Orthorhombic Ta3Hf4ZrSi8 from first principles

This crystal was built from Ta3Ti5Si8 (Pmm2; itself made from TiSi by substitution) by replacing 80% of the Ti by Hf in an ordered pattern, then replacing Ti by Zr.

The DFT code relaxed the cell in PBE, with the DFT code's soft PAW datasets, plane waves to 420 eV, Gaussian smearing of 0.1 eV. A copy was also relaxed with the machine-learned potential PET-OMat-S and r2SCAN+D3(BJ).

Computing times, on virtual CPUs of a shared Intel Xeon (Granite Rapids) server
Method | k-points | One run
PBE | 8×4×3 | 2.5 min on 2 CPUs
r2SCAN+D3(BJ) | 8×4×3 | 98 s on 2 CPUs
PET-OMat-S | n/a | under 1 s on 1 CPU
One run is the wall time to compute the 16-atom cell from scratch, at fixed geometry with those k-points, plus any analysis of its bands, orbitals and charges, which differs between methods.

A machine-learned potential finds that this structure, once disturbed, distorts and gains at least 109 meV per atom. The density of states is a broadened average over interpolated bands, and can be 20% or more from the value at the Fermi level itself.

The crystal is orthorhombic (Pmm2). Its primitive cell in POSCAR format:
Ta3Hf4ZrSi8
1.0
3.7634 0 0
0 0 -7.5972
0 9.5373 0
Si Hf Zr Ta
8 4 1 3
Direct
0 0.7513 0.2737
0 0.2487 0.2737
0.5 0.2444 0.0287
0.5 0.7556 0.0287
0 0.7523 0.7791
0 0.2477 0.7791
0.5 0.2501 0.5171
0.5 0.7499 0.5171
0 0.5 0.0312
0 0.5 0.5179
0.5 0 0.7825
0 0 0.5212
0.5 0.5 0.7749
0.5 0.5 0.2741
0.5 0 0.2723
0 0 0.0348

At 0 K, PET-OMat-S finds it unstable, with imaginary vibration at the zone centre (down to 81i cm⁻¹).

Property | PBE | PET-OMat-S | r2SCAN+D3(BJ)
Formation energy (eV/atom) | −0.367 | −0.375 | −0.408
Volume per atom (Å³) | 17.04 | 17.18 | 16.75
Density of states within 0.4 eV of E_F (states/eV per atom) | 0.52 | n/a | 0.44

It has no band gap in PBE, and the states at the Fermi level are mainly Hf d and Ta d.